Relaxed structures: VS

In VS, a fraction x of the S atoms was replaced by Se. Every composition used one cell of 8 atoms with 4 of these sites, and the atoms and the lattice relaxed.

V4SeS3 (Pm), relaxed in PBEsol (VASP):
{"group": "Pm", "cell": {"a": 5.814, "b": 3.2, "c": 5.829, "beta": 90.46}, "sites": [["S", "1a", 0.0742, 0, 0.2823], ["S", "1a", 0.4204, 0, 0.7852], ["S", "1b", 0.9287, 0.5, 0.7107], ["Se", "1b", 0.5761, 0.5, 0.211], ["V", "1a", 0.6977, 0, 0.5042], ["V", "1a", 0.8159, 0, 0.9772], ["V", "1b", 0.1881, 0.5, 0.0102], ["V", "1b", 0.2989, 0.5, 0.5193]]}

V2SeS (Pmc21), relaxed in PBEsol (VASP):
{"group": "Pmc2_1", "cell": {"a": 3.25, "b": 5.912, "c": 5.898}, "sites": [["S", "2b", 0.5, 0.3294, 0.7852], ["Se", "2a", 0, 0.177, 0.2037], ["V", "2a", 0, 0.4391, 0.5192], ["V", "2b", 0.5, 0.0711, 0.4918]]}

V4Se3S (Pm), relaxed in PBEsol (VASP):
{"group": "Pm", "cell": {"a": 5.917, "b": 3.287, "c": 6.021, "beta": 90.53}, "sites": [["S", "1b", 0.9269, 0.5, 0.708], ["Se", "1a", 0.0711, 0, 0.2937], ["Se", "1a", 0.4246, 0, 0.7969], ["Se", "1b", 0.5771, 0.5, 0.2108], ["V", "1a", 0.6925, 0, 0.4958], ["V", "1a", 0.8227, 0, 0.9688], ["V", "1b", 0.1739, 0.5, 0.008], ["V", "1b", 0.3112, 0.5, 0.5181]]}

VSe (Pnma), relaxed in r2SCAN (VASP):
{"group": "Pnma", "cell": {"a": 6.356, "b": 3.367, "c": 5.96}, "sites": [["Se", "4c", 0.2064, 0.25, 0.5724], ["V", "4c", 0.019, 0.25, 0.1671]]}

VSe (Pnma), relaxed in PBEsol (VASP):
{"group": "Pnma", "cell": {"a": 6.191, "b": 3.318, "c": 5.924}, "sites": [["Se", "4c", 0.2037, 0.25, 0.5728], ["V", "4c", 0.0179, 0.25, 0.1746]]}
